Relaxed structures: ScCoC2

Superlattices of ScCoC2 and ScCoB2 were built with (001) interfaces. Each has n planes of C and then n of B, and n was varied. Indices refer to the conventional cell of the ordered crystal (Amm2). Each stands free: its atoms and lattice relaxed, so the two kinds of layer share one in-plane lattice. The two pure crystals are given unstrained, in the same structure.

ScCoC2 (Amm2), relaxed in HISS:
{"group": "Amm2", "cell": {"a": 3.192, "b": 4.348, "c": 5.879}, "sites": [["C", "4e", 0.5, 0.1547, 0.3088], ["Co", "2b", 0.5, 0, 0.6141], ["Sc", "2a", 0, 0, 0.9973]]}

ScCoC2 (Amm2), relaxed in HSE06:
{"group": "Amm2", "cell": {"a": 3.203, "b": 4.385, "c": 5.855}, "sites": [["C", "4e", 0.5, 0.1545, 0.3073], ["Co", "2b", 0.5, 0, 0.6165], ["Sc", "2a", 0, 0, 0.998]]}

ScCoBC (Pmm2), 1 + 1 superlattice, unstable to distortion according to a learned potential, relaxed in r2SCAN:
{"group": "Pmm2", "cell": {"a": 3.364, "b": 4.565, "c": 5.776}, "sites": [["B", "2h", 0.5, 0.1773, 0.3117], ["C", "2h", 0.5, 0.3501, 0.7928], ["Co", "1c", 0.5, 0, 0.6232], ["Co", "1d", 0.5, 0.5, 0.1166], ["Sc", "1a", 0, 0, 0.0008], ["Sc", "1b", 0, 0.5, 0.5087]]}

ScCoBC (Pmm2), 1 + 1 superlattice, unstable to distortion according to a learned potential, relaxed in HISS:
{"group": "Pmm2", "cell": {"a": 3.38, "b": 4.528, "c": 5.708}, "sites": [["B", "2h", 0.5, 0.179, 0.314], ["C", "2h", 0.5, 0.3519, 0.791], ["Co", "1c", 0.5, 0, 0.624], ["Co", "1d", 0.5, 0.5, 0.1196], ["Sc", "1a", 0, 0, 0.9986], ["Sc", "1b", 0, 0.5, 0.5061]]}

ScCoBC (Pmm2), 1 + 1 superlattice, unstable to distortion according to a learned potential, relaxed in HSE06:
{"group": "Pmm2", "cell": {"a": 3.38, "b": 4.548, "c": 5.733}, "sites": [["B", "2h", 0.5, 0.1786, 0.3135], ["C", "2h", 0.5, 0.3511, 0.7913], ["Co", "1c", 0.5, 0, 0.6241], ["Co", "1d", 0.5, 0.5, 0.1185], ["Sc", "1a", 0, 0, 0.9995], ["Sc", "1b", 0, 0.5, 0.5067]]}

ScCoBC (Pmm2), 2 + 2 superlattice, unstable to distortion according to a learned potential, relaxed in PBEsol:
{"group": "Pmm2", "cell": {"a": 3.201, "b": 4.578, "c": 11.663}, "sites": [["B", "2h", 0.5, 0.1765, 0.1501], ["B", "2h", 0.5, 0.3219, 0.4083], ["C", "2h", 0.5, 0.1516, 0.6544], ["C", "2h", 0.5, 0.3498, 0.8947], ["Co", "1c", 0.5, 0, 0.3075], ["Co", "1c", 0.5, 0, 0.8095], ["Co", "1d", 0.5, 0.5, 0.0536], ["Co", "1d", 0.5, 0.5, 0.5628], ["Sc", "1a", 0, 0, 0.5123], ["Sc", "1a", 0, 0, 0.9936], ["Sc", "1b", 0, 0.5, 0.2547], ["Sc", "1b", 0, 0.5, 0.749]]}

ScCoBC (Pmm2), 2 + 2 superlattice, unstable to distortion according to a learned potential, relaxed in r2SCAN:
{"group": "Pmm2", "cell": {"a": 3.331, "b": 4.568, "c": 11.608}, "sites": [["B", "2h", 0.5, 0.1757, 0.1506], ["B", "2h", 0.5, 0.321, 0.4079], ["C", "2h", 0.5, 0.1513, 0.6534], ["C", "2h", 0.5, 0.3505, 0.8944], ["Co", "1c", 0.5, 0, 0.3093], ["Co", "1c", 0.5, 0, 0.81], ["Co", "1d", 0.5, 0.5, 0.0552], ["Co", "1d", 0.5, 0.5, 0.5625], ["Sc", "1a", 0, 0, 0.51], ["Sc", "1a", 0, 0, 0.9962], ["Sc", "1b", 0, 0.5, 0.2549], ["Sc", "1b", 0, 0.5, 0.7474]]}

ScCoBC (Pmm2), 2 + 2 superlattice, unstable to distortion according to a learned potential, relaxed in HISS:
{"group": "Pmm2", "cell": {"a": 3.328, "b": 4.506, "c": 11.578}, "sites": [["B", "2h", 0.5, 0.1775, 0.1506], ["B", "2h", 0.5, 0.3145, 0.4076], ["C", "2h", 0.5, 0.1512, 0.6562], ["C", "2h", 0.5, 0.3525, 0.8947], ["Co", "1c", 0.5, 0, 0.3079], ["Co", "1c", 0.5, 0, 0.8106], ["Co", "1d", 0.5, 0.5, 0.0568], ["Co", "1d", 0.5, 0.5, 0.5582], ["Sc", "1a", 0, 0, 0.5113], ["Sc", "1a", 0, 0, 0.9957], ["Sc", "1b", 0, 0.5, 0.2548], ["Sc", "1b", 0, 0.5, 0.7447]]}

ScCoBC (Pmm2), 2 + 2 superlattice, unstable to distortion according to a learned potential, relaxed in HSE06:
{"group": "Pmm2", "cell": {"a": 3.321, "b": 4.544, "c": 11.589}, "sites": [["B", "2h", 0.5, 0.1764, 0.1505], ["B", "2h", 0.5, 0.3172, 0.4077], ["C", "2h", 0.5, 0.151, 0.655], ["C", "2h", 0.5, 0.3516, 0.8948], ["Co", "1c", 0.5, 0, 0.309], ["Co", "1c", 0.5, 0, 0.8106], ["Co", "1d", 0.5, 0.5, 0.0563], ["Co", "1d", 0.5, 0.5, 0.5601], ["Sc", "1a", 0, 0, 0.5107], ["Sc", "1a", 0, 0, 0.9955], ["Sc", "1b", 0, 0.5, 0.2544], ["Sc", "1b", 0, 0.5, 0.7456]]}

ScCoBC (Pmm2), 3 + 3 superlattice, relaxed in PBEsol:
{"group": "Pmm2", "cell": {"a": 3.209, "b": 4.584, "c": 17.448}, "sites": [["B", "2h", 0.5, 0.1764, 0.0979], ["B", "2h", 0.5, 0.1779, 0.4411], ["B", "2h", 0.5, 0.323, 0.269], ["C", "2h", 0.5, 0.1508, 0.7668], ["C", "2h", 0.5, 0.3484, 0.605], ["C", "2h", 0.5, 0.35, 0.9274], ["Co", "1c", 0.5, 0, 0.2031], ["Co", "1c", 0.5, 0, 0.5442], ["Co", "1c", 0.5, 0, 0.8707], ["Co", "1d", 0.5, 0.5, 0.0336], ["Co", "1d", 0.5, 0.5, 0.374], ["Co", "1d", 0.5, 0.5, 0.7087], ["Sc", "1a", 0, 0, 0.3397], ["Sc", "1a", 0, 0, 0.6688], ["Sc", "1a", 0, 0, 0.9935], ["Sc", "1b", 0, 0.5, 0.167], ["Sc", "1b", 0, 0.5, 0.5105], ["Sc", "1b", 0, 0.5, 0.83]]}

ScCoBC (Pmm2), 3 + 3 superlattice, relaxed in r2SCAN:
{"group": "Pmm2", "cell": {"a": 3.343, "b": 4.567, "c": 17.374}, "sites": [["B", "2h", 0.5, 0.1762, 0.0989], ["B", "2h", 0.5, 0.1792, 0.4403], ["B", "2h", 0.5, 0.3231, 0.2687], ["C", "2h", 0.5, 0.1506, 0.7669], ["C", "2h", 0.5, 0.3484, 0.6039], ["C", "2h", 0.5, 0.3505, 0.9276], ["Co", "1c", 0.5, 0, 0.2043], ["Co", "1c", 0.5, 0, 0.5433], ["Co", "1c", 0.5, 0, 0.8716], ["Co", "1d", 0.5, 0.5, 0.0351], ["Co", "1d", 0.5, 0.5, 0.3743], ["Co", "1d", 0.5, 0.5, 0.7083], ["Sc", "1a", 0, 0, 0.3395], ["Sc", "1a", 0, 0, 0.6674], ["Sc", "1a", 0, 0, 0.9956], ["Sc", "1b", 0, 0.5, 0.1683], ["Sc", "1b", 0, 0.5, 0.5085], ["Sc", "1b", 0, 0.5, 0.8295]]}

ScCoBC (Pmm2), 3 + 3 superlattice, relaxed in HISS:
{"group": "Pmm2", "cell": {"a": 3.312, "b": 4.515, "c": 17.373}, "sites": [["B", "2h", 0.5, 0.1776, 0.0992], ["B", "2h", 0.5, 0.1856, 0.4394], ["B", "2h", 0.5, 0.3213, 0.2678], ["C", "2h", 0.5, 0.1495, 0.7696], ["C", "2h", 0.5, 0.3481, 0.6056], ["C", "2h", 0.5, 0.3528, 0.9284], ["Co", "1c", 0.5, 0, 0.2033], ["Co", "1c", 0.5, 0, 0.5396], ["Co", "1c", 0.5, 0, 0.8728], ["Co", "1d", 0.5, 0.5, 0.0365], ["Co", "1d", 0.5, 0.5, 0.3727], ["Co", "1d", 0.5, 0.5, 0.7081], ["Sc", "1a", 0, 0, 0.3381], ["Sc", "1a", 0, 0, 0.6662], ["Sc", "1a", 0, 0, 0.9952], ["Sc", "1b", 0, 0.5, 0.1683], ["Sc", "1b", 0, 0.5, 0.5093], ["Sc", "1b", 0, 0.5, 0.8281]]}

ScCoBC (Pmm2), 3 + 3 superlattice, relaxed in HSE06:
{"group": "Pmm2", "cell": {"a": 3.319, "b": 4.546, "c": 17.372}, "sites": [["B", "2h", 0.5, 0.1772, 0.0993], ["B", "2h", 0.5, 0.1828, 0.4398], ["B", "2h", 0.5, 0.3218, 0.2682], ["C", "2h", 0.5, 0.1498, 0.7684], ["C", "2h", 0.5, 0.3484, 0.6048], ["C", "2h", 0.5, 0.3519, 0.9279], ["Co", "1c", 0.5, 0, 0.2039], ["Co", "1c", 0.5, 0, 0.5413], ["Co", "1c", 0.5, 0, 0.8724], ["Co", "1d", 0.5, 0.5, 0.036], ["Co", "1d", 0.5, 0.5, 0.3735], ["Co", "1d", 0.5, 0.5, 0.7082], ["Sc", "1a", 0, 0, 0.3389], ["Sc", "1a", 0, 0, 0.6665], ["Sc", "1a", 0, 0, 0.9952], ["Sc", "1b", 0, 0.5, 0.1683], ["Sc", "1b", 0, 0.5, 0.5089], ["Sc", "1b", 0, 0.5, 0.8283]]}

ScCoB2 (Amm2), unstable to distortion according to a learned potential, relaxed in r2SCAN (doubtful: it relaxed to a cell whose proportions differ from the given one's by over 8%):
{"group": "Amm2", "cell": {"a": 3.473, "b": 4.719, "c": 5.735}, "sites": [["B", "4e", 0.5, 0.1744, 0.3017], ["Co", "2b", 0.5, 0, 0.6178], ["Sc", "2a", 0, 0, 0.0079]]}

ScCoB2 (Amm2), unstable to distortion according to a learned potential, relaxed in HSE06 (doubtful: it relaxed to a cell whose proportions differ from the given one's by over 8%):
{"group": "Amm2", "cell": {"a": 3.493, "b": 4.677, "c": 5.697}, "sites": [["B", "4e", 0.5, 0.1767, 0.302], ["Co", "2b", 0.5, 0, 0.6164], ["Sc", "2a", 0, 0, 0.0086]]}
